FeAsO4 (Cmcm)

FeAsO4 was built from FeVO4 (Cmcm) by replacing V by As.

Structure relaxed by PBEsol in the program VASP. Relaxed separately: the machine-learned potential MACE-MPA-0.

Computing times, on virtual CPUs of a shared server
Method | k-points | One run
PBEsol (VASP) | 7×7×5 | 2.3 min on 6 CPUs
MACE-MPA-0 | n/a | under 1 s on 1 CPU
One run is the wall time to compute the 12-atom cell from scratch, at fixed geometry with those k-points, plus any analysis of its bands, orbitals and charges, which differs between methods.

The density of states is a broadened average over interpolated bands, and can be 20% or more from the value at the Fermi level itself. PBEsol often misses the gap of magnetic compounds like this one. The spins were started parallel, and another order may lie lower.

{"space_group": "Cmcm (No. 63)", "abc_angstrom": [5.497, 8.111, 6.261], "angles": [90, 90, 90], "sites": [["O", "8g", 0.2527, 0.0215, 0.25], ["O", "8f", 0, 0.2666, 0.0241], ["As", "4c", 0, 0.1509, 0.25], ["Fe", "4b", 0, 0.5, 0]]}

At 0 K, MACE-MPA-0 finds no imaginary vibration in a supercell of 48 atoms.

Property | PBEsol | MACE-MPA-0
Formation energy (eV/atom) | −1.199 | n/a
Spin moment per atom (μB) | 0.77 | n/a
Volume per atom (Å³) | 11.63 | 12.33
Bulk modulus (GPa) | n/a | 84
Density of states within 0.4 eV of E_F (states/eV per atom) | 0.32 | n/a

It has no band gap in PBEsol, and the states at the Fermi level are mainly Fe d and O p.